CaBe3O8 (R-3)

This crystal was modelled from CaMg3O8 (R-3; itself made from MgO2 by substitution) by replacing Mg by Be.

How was it computed?
Quantum ESPRESSO relaxed the cell in LDA, with GBRV 1.5 ultrasoft LDA pseudopotentials, cutoffs of 40 Ry for the orbitals and 320 Ry for the density, and Gaussian smearing of 0.02 eV. That geometry also served for the hybrid HSE06@PBE (GPAW). A copy was also relaxed with the machine-learned potential SevenNet-l3i5.

Computing times, on virtual CPUs of a shared server
Method | k-points | One run
LDA (Quantum ESPRESSO) | 6×6×6 | 89 s on 1 CPU
HSE06@PBE (GPAW) | 3×3×3 | not given
SevenNet-l3i5 | n/a | 1.8 s on 1 CPU
One run is the wall time to compute the 12-atom cell from scratch, at fixed geometry with those k-points, plus any analysis of its bands, orbitals and charges, which differs between methods.

A machine-learned potential finds that this structure, once disturbed, distorts and gains at least 107 meV per atom. The HSE06@PBE k-mesh misses a band edge, which was reached by a step of 0.31 eV along the LDA bands.

Where are the atoms?
The crystal is trigonal (R-3). Its primitive cell in extended XYZ format, in Å:
12
Lattice="3.1836 1.8381 2.5513 -3.1836 1.8381 2.5513 0 -3.6762 2.5513" pbc="T T T"
O 0.727 1.765 2.592
O 1.165 -1.512 2.592
O 0 0 6.91
O -1.892 -0.253 2.592
O 1.892 0.253 5.061
O 0 0 0.743
O -1.165 1.512 5.061
O -0.727 -1.765 5.061
Be 0 -1.838 1.276
Be -1.592 0.919 1.276
Be 1.592 0.919 1.276
Ca 0 0 3.827

What does the calculation predict?
Property | Method and value
Band gap (eV) | LDA gives 1.94, HSE06@PBE gives 4.46
Formation energy (eV/atom) | LDA gives −1.826, SevenNet-l3i5 gives −1.607
Volume per atom (Å³) | LDA gives 7.46, SevenNet-l3i5 gives 6.98
Bulk modulus (GPa) | SevenNet-l3i5 gives 844

In LDA the gap is indirect; the valence edge is mainly O p; the conduction edge is mainly O p.

What is known of its stability?
At 0 K, SevenNet-l3i5 finds it unstable, with imaginary vibration at the zone centre (down to 200i cm⁻¹).